Relaxed structures: MgAg2La

The outermost plane of La on both faces of a (110) film of MgAg2La was replaced by Ca, Y or Pb. The film has 16 atoms in its cell. They relaxed, at the in-plane lattice that an earlier step gave it.

A (110) film of MgAg2La, about 10 Å thick (on the ordered crystal's own axes), relaxed in PBEsol (VASP):
16
Lattice="5.0456 0 0 0 7.1355 0 0 0 20.5688" pbc="T T F"
La 2.523 3.568 6.215
Mg 2.523 0 6.729
Ag 0 1.642 6.695
Ag 0 5.493 6.695
Ag 2.523 1.974 8.751
Ag 2.523 5.161 8.751
Mg 0 3.568 8.885
La 0 0 9.19
La 2.523 3.568 11.378
Mg 2.523 0 11.684
Ag 0 1.593 11.817
Ag 0 5.542 11.817
Mg 0 3.568 13.84
Ag 2.523 1.926 13.874
Ag 2.523 5.21 13.874
La 0 0 14.354

A (110) film of MgAg2La, about 10 Å thick (on the ordered crystal's own axes), relaxed in RPBE (SIESTA):
16
Lattice="5.0456 0 0 0 7.1355 0 0 0 20.5688" pbc="T T F"
La 2.523 3.568 5.987
Ag 0 1.583 6.435
Ag 0 5.552 6.435
Mg 2.523 0 6.533
Ag 2.523 1.98 8.671
Ag 2.523 5.155 8.671
Mg 0 3.568 8.77
La 0 0 9.163
La 2.523 3.568 11.406
Mg 2.523 0 11.799
Ag 0 1.587 11.898
Ag 0 5.548 11.898
Mg 0 3.568 14.036
Ag 2.523 1.984 14.133
Ag 2.523 5.151 14.133
La 0 0 14.582

A (110) film of MgAg2La, about 10 Å thick (on the ordered crystal's own axes), with Ca for the outermost La, relaxed in PBEsol (VASP):
16
Lattice="5.0456 0 0 0 7.1355 0 0 0 21.1389" pbc="T T F"
Ca 2.523 3.568 6.378
Mg 2.523 0 7.007
Ag 0 1.536 6.965
Ag 0 5.599 6.965
Ag 2.523 2.046 8.889
Ag 2.523 5.089 8.889
Mg 0 3.568 9.015
La 0 0 9.563
La 2.523 3.568 11.576
Mg 2.523 0 12.124
Ag 0 1.521 12.25
Ag 0 5.614 12.25
Mg 0 3.568 14.132
Ag 2.523 2.031 14.174
Ag 2.523 5.104 14.174
Ca 0 0 14.76

A (110) film of MgAg2La, about 10 Å thick (on the ordered crystal's own axes), with Ca for the outermost La, relaxed in RPBE (SIESTA):
16
Lattice="5.0456 0 0 0 7.1355 0 0 0 21.1389" pbc="T T F"
Ca 2.523 3.568 6.116
Ag 0 1.576 6.721
Ag 0 5.559 6.721
Mg 2.523 0 6.768
Ag 2.523 2.026 8.765
Ag 2.523 5.109 8.765
Mg 0 3.568 8.933
La 0 0 9.551
La 2.523 3.568 11.588
Mg 2.523 0 12.206
Ag 0 1.542 12.374
Ag 0 5.594 12.374
Ag 2.523 1.991 14.418
Mg 0 3.568 14.37
Ag 2.523 5.144 14.418
Ca 0 0 15.023

A (110) film of MgAg2La, about 10 Å thick (on the ordered crystal's own axes), with Y for the outermost La, relaxed in PBEsol (VASP):
16
Lattice="5.0456 0 0 0 7.1355 0 0 0 21.1389" pbc="T T F"
Y 2.523 3.568 6.838
Mg 2.523 0 6.999
Ag 0 1.948 7.024
Ag 0 5.188 7.024
Ag 2.523 1.894 9.202
Ag 2.523 5.242 9.202
La 0 0 9.344
Mg 0 3.568 9.394
Mg 2.523 0 11.745
La 2.523 3.568 11.794
Ag 0 1.674 11.937
Ag 0 5.462 11.937
Ag 2.523 1.62 14.115
Mg 0 3.568 14.14
Ag 2.523 5.516 14.115
Y 0 0 14.301

A (110) film of MgAg2La, about 10 Å thick (on the ordered crystal's own axes), with Y for the outermost La, relaxed in RPBE (SIESTA):
16
Lattice="5.0456 0 0 0 7.1355 0 0 0 21.1389" pbc="T T F"
Ag 0 1.829 6.471
Ag 0 5.306 6.471
Mg 2.523 0 6.666
Y 2.523 3.568 6.934
La 0 0 8.997
Mg 0 3.568 9.323
Ag 2.523 1.917 9.441
Ag 2.523 5.218 9.441
Ag 0 1.651 11.698
Ag 0 5.485 11.698
Mg 2.523 0 11.815
La 2.523 3.568 12.142
Y 0 0 14.205
Mg 0 3.568 14.473
Ag 2.523 1.738 14.668
Ag 2.523 5.397 14.668

A (110) film of MgAg2La, about 10 Å thick (on the ordered crystal's own axes), with Pb for the outermost La, relaxed in PBEsol (VASP):
16
Lattice="5.0456 0 0 0 7.1355 0 0 0 21.1389" pbc="T T F"
Ag 0 1.59 6.905
Ag 0 5.546 6.905
Mg 2.523 0 6.98
Pb 2.523 3.568 6.963
Ag 2.523 1.785 9.277
Mg 0 3.568 9.258
Ag 2.523 5.35 9.277
La 0 0 9.42
La 2.523 3.568 11.719
Mg 2.523 0 11.88
Ag 0 1.782 11.862
Ag 0 5.353 11.862
Pb 0 0 14.176
Ag 2.523 1.978 14.234
Mg 0 3.568 14.159
Ag 2.523 5.157 14.234

A (110) film of MgAg2La, about 10 Å thick (on the ordered crystal's own axes), with Pb for the outermost La, relaxed in RPBE (SIESTA):
16
Lattice="5.0456 0 0 0 7.1355 0 0 0 21.1389" pbc="T T F"
Ag 0 1.588 6.588
Ag 0 5.548 6.588
Pb 2.523 3.568 6.741
Mg 2.523 0 6.835
La 0 0 9.253
Ag 2.523 1.88 9.286
Mg 0 3.568 9.27
Ag 2.523 5.256 9.286
Mg 2.523 0 11.869
Ag 0 1.688 11.853
La 2.523 3.568 11.886
Ag 0 5.447 11.853
Mg 0 3.568 14.304
Pb 0 0 14.397
Ag 2.523 1.98 14.551
Ag 2.523 5.155 14.551
